Li2CdGe (P-6m2)

This crystal was built from Li2CdSn (P-6m2; itself made from SnCu by substitution) by replacing Sn by Ge.

VASP relaxed the cell in r2SCAN, with PBE PAW potentials (Li_sv, Ge_d, Cd), a 520 eV cutoff, Gaussian smearing of 0.1 eV.

Computing times, on virtual CPUs of a shared Intel Xeon server
Method | k-points | One run
r2SCAN (VASP) | 10×10×8 | not given
r2SCAN (GPAW) | 10×10×8 | 2 min on 2 CPUs
SCAN (VASP) | 10×10×8 | not given
One run is the wall time to compute the 4-atom cell from scratch, at fixed geometry with those k-points, plus any analysis of its bands, orbitals and charges, which differs between methods.

A machine-learned potential finds that this structure, once disturbed, distorts and gains at least 410 meV per atom. The Fermi velocity is from interpolated bands, which at times puts it 10 to 20% too low. The density of states is a broadened average over interpolated bands, and can be 20% or more from the value at the Fermi level itself.

The crystal is hexagonal (P-6m2). Its primitive cell in fractional coordinates:
a, b, c = 4.232, 4.232, 4.814 Å; α, β, γ = 90°, 90°, 120°
Li 0.6667 0.3333 0.7659
Li 0.6667 0.3333 0.2341
Cd 0.3333 0.6667 0.5
Ge 0 0 0

Method | Formation energy (eV/atom) | Volume per atom (Å³) | Density of states at E_F (states/eV per atom) | Mean Fermi velocity (10⁵ m/s)
r2SCAN | 0.156 | 18.66 | 0.46 | 8.2

It has no band gap in r2SCAN. The machine-learned potential PET-OMat-S has no result, as its cell changes shape by over a third as it relaxes.

In r2SCAN it is unstable against its elements.